Relaxed structures: Pb2SiGe3

Biaxial strain was applied to Pb2SiGe3 in the (0001) plane. Positive strain is tensile. Indices refer to the conventional cell of the ordered crystal (P3m1). The atoms and the rest of the lattice relaxed, so that the only stress is the imposed one.

Pb2SiGe3 (P3m1), +1% biaxial strain in the (0001) plane, relaxed in PBE (VASP):
{"group": "P3m1", "cell": {"a": 4.376, "c": 10.754}, "sites": [["Ge", "1a", 0, 0, 0.7468], ["Ge", "1a", 0, 0, 0.9797], ["Ge", "1c", "2/3", "1/3", 0.3332], ["Pb", "1b", "1/3", "2/3", 0.4301], ["Pb", "1c", "2/3", "1/3", 0.0764], ["Si", "1b", "1/3", "2/3", 0.6837]]}

Pb2SiGe3 (P3m1), +2% biaxial strain in the (0001) plane, relaxed in PBE (VASP):
{"group": "P3m1", "cell": {"a": 4.419, "c": 10.675}, "sites": [["Ge", "1a", 0, 0, 0.7455], ["Ge", "1a", 0, 0, 0.9804], ["Ge", "1c", "2/3", "1/3", 0.3342], ["Pb", "1b", "1/3", "2/3", 0.4295], ["Pb", "1c", "2/3", "1/3", 0.0752], ["Si", "1b", "1/3", "2/3", 0.6851]]}

Pb2SiGe3 (P3m1), +3% biaxial strain in the (0001) plane, relaxed in PBE (VASP):
{"group": "P3m1", "cell": {"a": 4.463, "c": 10.602}, "sites": [["Ge", "1a", 0, 0, 0.7445], ["Ge", "1a", 0, 0, 0.9813], ["Ge", "1c", "2/3", "1/3", 0.3352], ["Pb", "1b", "1/3", "2/3", 0.4286], ["Pb", "1c", "2/3", "1/3", 0.0741], ["Si", "1b", "1/3", "2/3", 0.6863]]}

Pb2SiGe3 (P3m1), +3% biaxial strain in the (0001) plane, other dimensions held, relaxed in PBE (VASP):
{"group": "P3m1", "cell": {"a": 4.463, "c": 10.821}, "sites": [["Ge", "1a", 0, 0, 0.7466], ["Ge", "1a", 0, 0, 0.9804], ["Ge", "1c", "2/3", "1/3", 0.3341], ["Pb", "1b", "1/3", "2/3", 0.4292], ["Pb", "1c", "2/3", "1/3", 0.0753], ["Si", "1b", "1/3", "2/3", 0.6844]]}
